Computed properties of Pb3HgSn2Te6 (Amm2)

This crystal was modelled from Pb3CdSn2Te6 (Amm2; itself made from PbTe by substitution) by replacing Cd by Hg.

How was it computed?
Structure relaxed by r2SCAN in our DFT code. Relaxed separately: the hybrid HSE06 (our DFT code) and PBEsol (our DFT code).

Computing times, on virtual CPUs of a shared AMD EPYC server
Method | k-points | One run
r2SCAN (our DFT code) | 5×5×5 | 3.1 min on 1 CPU
PBEsol (our DFT code) | 5×5×5 | 2 min on 1 CPU
r2SCAN+SOC (our DFT code) | 5×5×5 | 2.5 min on 6 CPUs
MS-PBEl (VASP) | 5×5×5 | not given
HSE06 (our DFT code) | 5×5×5 | 80 s on 12 CPUs
HISS (our DFT code) | 5×5×5 | 89 s on 12 CPUs
One run is the wall time to compute the 12-atom cell from scratch, at fixed geometry with those k-points, plus any analysis of its bands, orbitals and charges, which differs between methods.

A machine-learned potential finds that this structure, once disturbed, distorts and gains at least 6 meV per atom. HSE06 tends to make a metal's bands too wide and its moments too large, so a GGA is often nearer to measurement. The density of states is a broadened average over interpolated bands, and can be 20% or more from the value at the Fermi level itself.

Where are the atoms?
{"space_group": "Amm2 (No. 38)", "abc_angstrom": [6.396, 6.395, 19.354], "angles": [90, 90, 90], "sites": [["Hg", "2b", 0.5, 0, 0.6711], ["Sn", "2b", 0.5, 0, 0.0013], ["Sn", "2a", 0, 0, 0.1657], ["Te", "2a", 0, 0, 0.0003], ["Te", "2a", 0, 0, 0.3287], ["Te", "2a", 0, 0, 0.6651], ["Te", "2b", 0.5, 0, 0.5011], ["Te", "2b", 0.5, 0, 0.8357], ["Te", "2b", 0.5, 0, 0.1634], ["Pb", "2b", 0.5, 0, 0.3361], ["Pb", "2a", 0, 0, 0.8321], ["Pb", "2a", 0, 0, 0.4994]]}

What is known of its stability?
At 0 K, r2SCAN finds it unstable, with imaginary vibration at the zone centre (down to 36i cm⁻¹).

What does the calculation predict?
Method | Formation energy (eV/atom) | Volume per atom (Å³) | Density of states within 0.4 eV of E_F (states/eV per atom) | Highest phonon at Γ (cm⁻¹)
r2SCAN | −0.332 | 32.98 | 0.25 | 103
HSE06 | −0.315 | 32.91 | 0.16 | n/a
PBEsol | −0.272 | 31.62 | 0.28 | 107

It has no band gap in r2SCAN. It has none in HSE06 or HISS either.